Relaxed structures: MoSn3S4Te4

In MoSn3S4Te4, one Te atom in 8 (4-fold site) was replaced by Se or Bi. All runs used one cell of 24 atoms, in which the atoms and the lattice relaxed.

MoSn3S4Te4 (Cm), relaxed in HSE06 (our DFT code) (doubtful: it relaxed to a cell whose proportions differ from the given one's by over 8%):
{"group": "Cm", "cell": {"a": 12.851, "b": 8.542, "c": 7.886, "beta": 124.6}, "sites": [["Mo", "2a", 0.0903, 0.5, 0.877], ["S", "2a", 0.382, 0.5, 0.5826], ["S", "2a", 0.3922, 0, 0.6668], ["S", "4b", 0.132, 0.3096, 0.1365], ["Sn", "2a", 0.1364, 0.5, 0.3939], ["Sn", "4b", 0.3736, 0.2871, 0.34], ["Te", "2a", 0.3446, 0, 0.1195], ["Te", "2a", 0.3799, 0.5, 0.0732], ["Te", "4b", 0.1317, 0.2714, 0.667]]}

MoSn3S4Te4 (Cm), relaxed in LDA (CP2K):
{"group": "Cm", "cell": {"a": 13.306, "b": 7.617, "c": 7.772, "beta": 125.42}, "sites": [["Mo", "2a", 0.3903, 0, 0.1038], ["S", "2a", 0.0957, 0.5, 0.366], ["S", "2a", 0.1315, 0, 0.3914], ["S", "4b", 0.3721, 0.2184, 0.8767], ["Sn", "2a", 0.3668, 0, 0.6144], ["Sn", "4b", 0.1303, 0.2407, 0.6266], ["Te", "2a", 0.1372, 0, 0.926], ["Te", "2a", 0.1463, 0.5, 0.9309], ["Te", "4b", 0.3637, 0.2603, 0.3304]]}

Se substituting for Te (4-fold site) in MoSn3S4Te4 (Cm), 1 in 8, relaxed in r2SCAN (our DFT code):
24
Lattice="0.2773 -8.0954 0.0056 6.5657 3.8108 -0.0773 4.3324 -0.1627 12.722" pbc="T T T"
Sn 4.344 -0.152 0.588
Te 7.015 -4.074 2.196
Te 3.349 -6.262 2.444
Te 7.2 -0.031 2.415
Te 2.925 -2.099 2.653
Sn 5.55 1.978 3.871
Sn 5.674 -2.332 4.083
Mo 2.141 0.001 4.364
S 4.209 0.011 5.182
S 4.654 -4.286 5.436
S 7.84 -2.615 5.546
S 7.555 2.147 5.521
Sn 6.597 -4.27 7.134
Te 9.093 -0.353 8.51
Te 9.299 -4.353 8.694
Te 5.357 -6.33 8.934
Se 5.479 -2.47 8.879
Sn 7.794 -2.3 10.216
Sn 7.757 1.513 10.23
Mo 4.538 -4.241 10.647
S 6.604 -4.301 11.538
S 6.699 -0.35 11.733
S 9.932 1.303 11.734
S 9.964 -2.043 11.823

Se substituting for Te (4-fold site) in MoSn3S4Te4 (Cm), 1 in 8, relaxed in PBEsol (our DFT code):
24
Lattice="0.1823 -7.7964 0.0325 6.5657 3.7473 -0.1128 4.2564 -0.1509 12.5679" pbc="T T T"
Sn 4.37 -0.137 0.631
Te 6.927 -3.909 2.128
Te 7.147 -0.089 2.292
Te 3.142 -5.933 2.427
Te 2.899 -2.035 2.548
Sn 5.471 1.912 3.834
Sn 5.527 -2.159 4.019
Mo 2.068 0.02 4.281
S 4.163 -0.016 5.124
S 4.514 -4.07 5.43
S 7.572 2.069 5.375
S 7.722 -2.391 5.466
Sn 6.505 -4.08 7.048
Te 9.041 -0.179 8.364
Te 9.306 -4.135 8.525
Te 5.184 -6.125 8.833
Se 5.321 -2.296 8.796
Sn 7.699 -2.132 10.057
Sn 7.66 1.595 10.189
Mo 4.395 -4.024 10.523
S 6.481 -4.103 11.398
S 9.859 -1.944 11.632
S 6.615 -0.29 11.633
S 9.85 1.397 11.64

Se substituting for Te (4-fold site) in MoSn3S4Te4 (Cm), 1 in 8, relaxed in HSE06 (our DFT code):
24
Lattice="0.436 -8.2342 0.0461 6.5215 3.7464 -0.0398 4.4643 -0.3094 12.8671" pbc="T T T"
Sn 4.184 -0.272 0.579
Te 7.233 -4.332 2.316
Te 3.568 -6.541 2.549
Te 7.324 -0.153 2.545
Te 2.989 -2.156 2.741
Sn 5.633 1.831 3.866
Sn 5.863 -2.547 4.138
Mo 2.2 -0.104 4.458
S 4.218 -0.016 5.28
S 4.785 -4.555 5.403
S 7.98 -2.918 5.674
S 7.527 2.035 5.657
Sn 6.601 -4.517 7.114
Te 9.296 -0.468 8.697
Te 9.753 -4.49 8.967
Se 5.685 -2.774 9.009
Te 5.452 -6.51 9.175
Sn 8.02 -2.504 10.256
Sn 7.934 1.342 10.457
Mo 4.71 -4.44 10.876
S 6.73 -4.385 11.724
S 6.822 -0.671 11.73
S 10.036 1.014 11.992
S 10.026 -2.253 12.066

Se substituting for Te (4-fold site) in MoSn3S4Te4 (Cm), 1 in 8, relaxed in LDA (CP2K):
24
Lattice="0.0654 -7.6155 0.0604 6.5964 3.7584 -0.0622 4.3586 -0.125 12.4874" pbc="T T T"
Sn 4.354 -0.07 0.684
Te 6.902 -3.851 2.172
Te 6.977 -0.061 2.239
Te 3.098 -5.674 2.494
Te 3.054 -2.008 2.485
Sn 5.496 1.93 3.942
Sn 5.537 -2.013 4.008
Mo 2.129 -0.004 4.235
S 4.203 -0.014 5.178
S 7.662 2.078 5.377
S 4.488 -3.844 5.499
S 7.709 -2.202 5.463
Sn 6.508 -3.866 7.075
Te 9.075 -0.107 8.341
Te 9.191 -4 8.496
Te 5.265 -5.961 8.741
Se 5.374 -2.102 8.798
Sn 7.718 -1.998 10.102
Sn 7.697 1.667 10.177
Mo 4.415 -3.883 10.428
S 6.469 -3.942 11.419
S 9.912 -1.81 11.588
S 9.895 1.512 11.597
S 6.664 -0.172 11.65

Bi substituting for Te (4-fold site) in MoSn3S4Te4 (Cm), 1 in 8, relaxed in r2SCAN (our DFT code):
24
Lattice="0.1082 -8.0589 -0.0777 6.7149 3.9321 -0.107 4.2383 0.0653 12.98" pbc="T T T"
Sn 4.383 -0.063 0.752
Te 7.04 -4.109 2.14
Te 6.976 -0.095 2.325
Te 3.23 -6.112 2.41
Te 3.089 -2.057 2.536
Sn 5.661 -2.245 3.864
Sn 5.629 1.979 3.894
Mo 2.243 -0.012 4.351
S 4.345 -0.062 5.174
S 4.703 -4.164 5.411
S 7.945 -2.45 5.353
S 7.838 2.197 5.459
Sn 6.756 -4.174 6.889
Te 9.031 0.172 8.704
Bi 4.755 -2.107 8.773
Te 9.732 -3.952 8.928
Te 5.164 -5.88 9.102
Sn 7.473 -1.826 10.626
Sn 7.692 1.991 10.655
Mo 4.235 -3.975 10.976
S 6.33 -3.901 11.843
S 9.705 -1.687 11.988
S 6.561 0.094 12.037
S 9.887 1.628 12.122

Bi substituting for Te (4-fold site) in MoSn3S4Te4 (Cm), 1 in 8, relaxed in PBEsol (our DFT code):
24
Lattice="0.0358 -7.7983 -0.0545 6.6687 3.8655 -0.1716 4.0794 0.0645 12.6884" pbc="T T T"
Sn 4.336 -0.021 0.656
Te 6.932 -3.908 2.004
Te 7.039 -0.027 2.195
Te 3.052 -5.839 2.389
Te 2.965 -2.011 2.463
Sn 5.554 -2.089 3.829
Sn 5.566 1.984 3.831
Mo 2.179 0.003 4.25
S 4.281 -0.037 5.093
S 4.571 -3.973 5.343
S 7.803 -2.256 5.253
S 7.772 2.153 5.325
Sn 6.688 -3.985 6.829
Bi 4.521 -1.973 8.456
Te 8.826 0.078 8.461
Te 9.266 -3.762 8.656
Te 5.034 -5.626 8.784
Sn 7.129 -1.793 10.313
Sn 7.518 2.019 10.306
Mo 4.045 -3.893 10.715
S 6.166 -3.841 11.623
S 9.52 -1.648 11.605
S 6.342 0.141 11.753
S 9.718 1.682 11.76

Bi substituting for Te (4-fold site) in MoSn3S4Te4 (Cm), 1 in 8, relaxed in HSE06 (our DFT code):
24
Lattice="0.0951 -8.0559 -0.0991 6.7722 3.9414 -0.0447 4.3736 0.1067 13.1652" pbc="T T T"
Sn 4.433 -0.058 0.814
Te 7.112 -4.143 2.245
Te 3.261 -6.128 2.446
Te 6.98 -0.159 2.404
Te 3.111 -2.019 2.527
Sn 5.63 -2.264 3.833
Sn 5.664 1.941 3.937
Mo 2.23 0.02 4.409
S 4.341 -0.079 5.181
S 4.766 -4.093 5.45
S 8.025 -2.416 5.371
S 7.916 2.2 5.482
Sn 6.818 -4.153 6.892
Te 9.24 0.281 8.924
Bi 4.9 -2.094 9.034
Te 3.273 -7.782 9.209
Te 5.275 -5.814 9.319
Sn 7.741 -1.751 10.852
Sn 7.863 2.006 10.908
Mo 4.376 -3.91 11.181
S 6.419 -3.821 12.035
S 9.87 -1.613 12.273
S 6.755 0.138 12.259
S 10.036 1.664 12.391

Bi substituting for Te (4-fold site) in MoSn3S4Te4 (Cm), 1 in 8, relaxed in LDA (CP2K):
24
Lattice="0.0252 -7.7674 -0.0399 6.625 3.8589 -0.1708 4.06 0.048 12.4982" pbc="T T T"
Sn 4.293 -0.014 0.662
Te 6.857 -3.919 1.974
Te 6.917 -0.053 2.148
Te 3.076 -5.799 2.365
Te 3.009 -2.02 2.4
Sn 5.529 -2.094 3.786
Sn 5.559 1.958 3.801
Mo 2.205 -0.001 4.182
S 4.279 -0.048 5.073
S 7.779 -2.252 5.201
S 4.548 -3.959 5.298
S 7.772 2.134 5.258
Sn 6.678 -3.991 6.741
Bi 4.474 -1.935 8.272
Te 8.725 0.076 8.308
Te 5.046 -5.621 8.624
Te 9.149 -3.748 8.554
Sn 6.994 -1.772 10.172
Sn 7.467 2.01 10.168
Mo 4 -3.882 10.531
S 9.449 -1.635 11.417
S 6.109 -3.82 11.479
S 6.263 0.147 11.6
S 9.653 1.677 11.594
